Computed properties of Pd4Se2Te3S3 (P1)

Pd4Se2Te3S3 was modelled from Pd2SeS3 (P21; itself made from PdS2 by substitution) by replacing 50% of the S by Te in an ordered pattern.

rVV10: plane-wave DFT (our DFT code), gave the structure

Computing times, on virtual CPUs of a shared AMD EPYC server
Method | k-points | One run
rVV10 (our DFT code) | 5×5×4 | 3.4 min on 1 CPU
MS-PBEl (VASP) | 5×5×4 | not given
r2SCAN+rVV10 (VASP) | 5×5×4 | not given
HSE06 (our DFT code) | 3×3×2 | 1.7 min on 2 CPUs
HISS (our DFT code) | 3×3×2 | 2.1 min on 2 CPUs
One run is the wall time to compute the 12-atom cell from scratch, at fixed geometry with those k-points, plus any analysis of its bands, orbitals and charges, which differs between methods.

The cell's proportions changed by 29% as it relaxed. The formation energy's elemental references include the S8 molecule. The density of states is a broadened average over interpolated bands, and can be 20% or more from the value at the Fermi level itself. The geometry comes from the rVV10 functional, which tends to make lattice constants too large, by up to about 3%.

The crystal is triclinic, P1 (No. 1), with a = 6.353 Å, b = 6.414 Å, c = 6.510 Å, α = 90.8°, β = 90.5°, γ = 90.5°. Its sites are Te (0.382, 0.872, 0.877), (0.879, 0.132, 0.121), (0.116, 0.633, 0.389); S (0.601, 0.347, 0.594), (0.888, 0.859, 0.605), (0.407, 0.158, 0.415); Se (0.114, 0.366, 0.881), (0.613, 0.633, 0.116); Pd (0.516, 0.752, 0.500), (0.996, 0.242, 0.512), (0.497, 0.261, 0.998), (0.991, 0.745, 0.991).

Formation energy (eV/atom): rVV10 gives −0.257
Volume per atom (Å³): rVV10 gives 22.10
Density of states within 0.4 eV of E_F (states/eV per atom): rVV10 gives 0.57

It has no band gap in rVV10.